Relaxed structures: Cd3S2Se

One point defect at a time was put into Cd3S2Se: S vacancy (site 1 of 2); Ne interstitial. The perfect cell has 54 atoms. Its lattice was held, and the atoms relaxed.

A neutral S vacancy (site 1 of 2) in Cd3S2Se (P3m1), 54-atom cell, relaxed in r2SCAN:
{"group": "R3m", "cell": {"a": 12.642, "c": 31.01}, "sites": [["Cd", "3a", 0, 0, 0.0018], ["Cd", "3a", 0, 0, 0.3363], ["Cd", "3a", 0, 0, 0.6964], ["Cd", "9b", 0.1104, 0.2209, 0.5551], ["Cd", "9b", 0.1107, 0.2214, 0.8845], ["Cd", "9b", 0.1108, 0.2215, 0.2194], ["Cd", "9b", 0.2129, 0.1064, 0.7743], ["Cd", "9b", 0.222, 0.111, 0.1104], ["Cd", "9b", 0.2222, 0.1111, 0.4447], ["Cd", "18c", 0.0015, 0.3378, 0.3349], ["S", "3a", 0, 0, 0.0839], ["S", "3a", 0, 0, 0.4185], ["S", "9b", 0.222, 0.111, 0.1926], ["S", "9b", 0.2221, 0.4443, 0.524], ["S", "9b", 0.2221, 0.1111, 0.5271], ["S", "18c", 0.0016, 0.3349, 0.4176], ["Se", "9b", 0.1025, 0.2051, 0.6418], ["Se", "9b", 0.1107, 0.5553, 0.6369], ["Se", "9b", 0.1109, 0.5555, 0.9715]]}

A neutral S vacancy (site 1 of 2) in Cd3S2Se (P3m1), 54-atom cell, relaxed in PBEsol:
{"group": "R3m", "cell": {"a": 12.529, "c": 30.738}, "sites": [["Cd", "3a", 0, 0, 0.0019], ["Cd", "3a", 0, 0, 0.3364], ["Cd", "3a", 0, 0, 0.6973], ["Cd", "9b", 0.1104, 0.2208, 0.555], ["Cd", "9b", 0.1107, 0.2213, 0.8844], ["Cd", "9b", 0.1107, 0.2214, 0.2193], ["Cd", "9b", 0.2126, 0.1063, 0.7742], ["Cd", "9b", 0.2221, 0.111, 0.1104], ["Cd", "9b", 0.2222, 0.4444, 0.1113], ["Cd", "18c", 0.0017, 0.3383, 0.3349], ["S", "3a", 0, 0, 0.084], ["S", "3a", 0, 0, 0.4185], ["S", "9b", 0.2221, 0.111, 0.1926], ["S", "9b", 0.2221, 0.4441, 0.524], ["S", "9b", 0.2222, 0.4444, 0.1937], ["S", "18c", 0, 0.3317, 0.7509], ["Se", "9b", 0.1016, 0.2032, 0.6419], ["Se", "9b", 0.1106, 0.5553, 0.6368], ["Se", "9b", 0.1108, 0.5554, 0.9714]]}

A neutral Ne interstitial in Cd3S2Se (P3m1), 54-atom cell, relaxed in r2SCAN:
{"group": "R3m", "cell": {"a": 12.642, "c": 31.01}, "sites": [["Cd", "3a", 0, 0, 0.0033], ["Cd", "3a", 0, 0, 0.3382], ["Cd", "3a", 0, 0, 0.6699], ["Cd", "9b", 0.1028, 0.5514, 0.885], ["Cd", "9b", 0.1093, 0.5547, 0.2197], ["Cd", "9b", 0.111, 0.5555, 0.5526], ["Cd", "9b", 0.2218, 0.4435, 0.1105], ["Cd", "9b", 0.2221, 0.1111, 0.1113], ["Cd", "9b", 0.2222, 0.1111, 0.7778], ["Cd", "18c", 0.0003, 0.3335, 0.6701], ["Ne", "3a", 0, 0, 0.2483], ["S", "3a", 0, 0, 0.0853], ["S", "3a", 0, 0, 0.4193], ["S", "3a", 0, 0, 0.7518], ["S", "9b", 0.2177, 0.1089, 0.526], ["S", "9b", 0.2216, 0.4432, 0.8598], ["S", "9b", 0.2218, 0.1109, 0.86], ["S", "18c", 0.0001, 0.3337, 0.4186], ["Se", "9b", 0.1092, 0.5546, 0.9719], ["Se", "9b", 0.1111, 0.5555, 0.305], ["Se", "9b", 0.1111, 0.2221, 0.9716]]}

A neutral Ne interstitial in Cd3S2Se (P3m1), 54-atom cell, relaxed in PBEsol:
{"group": "R3m", "cell": {"a": 12.529, "c": 30.738}, "sites": [["Cd", "3a", 0, 0, 0.0034], ["Cd", "3a", 0, 0, 0.3386], ["Cd", "3a", 0, 0, 0.67], ["Cd", "9b", 0.1016, 0.5508, 0.8848], ["Cd", "9b", 0.109, 0.5545, 0.2197], ["Cd", "9b", 0.1108, 0.5554, 0.5525], ["Cd", "9b", 0.2216, 0.4433, 0.1104], ["Cd", "9b", 0.2221, 0.111, 0.1114], ["Cd", "9b", 0.2222, 0.1111, 0.7778], ["Cd", "18c", 0.0001, 0.3335, 0.6701], ["Ne", "3a", 0, 0, 0.2484], ["S", "3a", 0, 0, 0.0853], ["S", "3a", 0, 0, 0.4195], ["S", "3a", 0, 0, 0.7519], ["S", "9b", 0.217, 0.1085, 0.5259], ["S", "9b", 0.2216, 0.1108, 0.86], ["S", "9b", 0.2217, 0.4435, 0.8599], ["S", "18c", 0.0001, 0.3338, 0.4186], ["Se", "9b", 0.1094, 0.5547, 0.9718], ["Se", "9b", 0.111, 0.5555, 0.305], ["Se", "9b", 0.1111, 0.2221, 0.9715]]}
